Relaxed structures: PtNi5Ga2

In PtNi5Ga2, one Ga atom in 8 was replaced by Al or Pb. All runs used one cell of 32 atoms, in which the atoms and the lattice relaxed.

PtNi5Ga2 (I4/mmm), spin-polarized, relaxed in PBEsol:
{"group": "I4/mmm", "cell": {"a": 5.098, "c": 7.225}, "sites": [["Ga", "4c", 0, 0.5, 0], ["Ni", "2a", 0, 0, 0], ["Ni", "8f", 0.25, 0.25, 0.25], ["Pt", "2b", 0, 0, 0.5]]}

Al substituting for Ga in PtNi5Ga2 (I4/mmm), 1 in 8, spin-polarized, relaxed in PBEsol:
{"group": "Fmmm", "cell": {"a": 10.184, "b": 10.198, "c": 14.451}, "sites": [["Al", "4b", 0, 0, 0.5], ["Ga", "4a", 0, 0, 0], ["Ga", "8e", 0.25, 0.25, 0], ["Ga", "8f", 0.25, 0.25, 0.25], ["Ga", "8i", 0, 0, 0.2505], ["Ni", "8d", 0.25, 0, 0.25], ["Ni", "8h", 0, 0.2498, 0], ["Ni", "32p", 0.1246, 0.1251, 0.3751], ["Ni", "32p", 0.1251, 0.1247, 0.125], ["Pt", "8c", 0, 0.25, 0.25], ["Pt", "8g", 0.2484, 0, 0.5]]}

Al substituting for Ga in PtNi5Ga2 (I4/mmm), 1 in 8, spin-polarized, relaxed in r2SCAN (doubtful):
{"group": "Fmmm", "cell": {"a": 10.191, "b": 10.204, "c": 14.586}, "sites": [["Al", "4b", 0, 0, 0.5], ["Ga", "4a", 0, 0, 0], ["Ga", "8e", 0.25, 0.25, 0], ["Ga", "8f", 0.25, 0.25, 0.25], ["Ga", "8i", 0, 0, 0.2504], ["Ni", "8d", 0.25, 0, 0.25], ["Ni", "8h", 0, 0.2499, 0], ["Ni", "32p", 0.1245, 0.125, 0.3752], ["Ni", "32p", 0.1251, 0.1247, 0.125], ["Pt", "8c", 0, 0.25, 0.25], ["Pt", "8g", 0.2483, 0, 0.5]]}

Pb substituting for Ga in PtNi5Ga2 (I4/mmm), 1 in 8, spin-polarized, relaxed in PBEsol:
{"group": "Fmmm", "cell": {"a": 10.254, "b": 10.354, "c": 14.49}, "sites": [["Ga", "4a", 0, 0, 0], ["Ga", "8e", 0.25, 0.25, 0], ["Ga", "8f", 0.25, 0.25, 0.25], ["Ga", "8i", 0, 0, 0.2528], ["Ni", "8c", 0, 0.25, 0.25], ["Ni", "8g", 0.2415, 0, 0], ["Ni", "32p", 0.1239, 0.1231, 0.1269], ["Ni", "32p", 0.1288, 0.1317, 0.3723], ["Pb", "4b", 0, 0, 0.5], ["Pt", "8d", 0.25, 0, 0.25], ["Pt", "8h", 0, 0.2402, 0]]}

Pb substituting for Ga in PtNi5Ga2 (I4/mmm), 1 in 8, spin-polarized, relaxed in r2SCAN (doubtful):
{"group": "Fmmm", "cell": {"a": 10.273, "b": 10.371, "c": 14.61}, "sites": [["Ga", "4a", 0, 0, 0], ["Ga", "8e", 0.25, 0.25, 0], ["Ga", "8f", 0.25, 0.25, 0.25], ["Ga", "8i", 0, 0, 0.2526], ["Ni", "8c", 0, 0.25, 0.25], ["Ni", "8g", 0.2413, 0, 0], ["Ni", "32p", 0.124, 0.1232, 0.1268], ["Ni", "32p", 0.1288, 0.1318, 0.3721], ["Pb", "4b", 0, 0, 0.5], ["Pt", "8d", 0.25, 0, 0.25], ["Pt", "8h", 0, 0.24, 0]]}
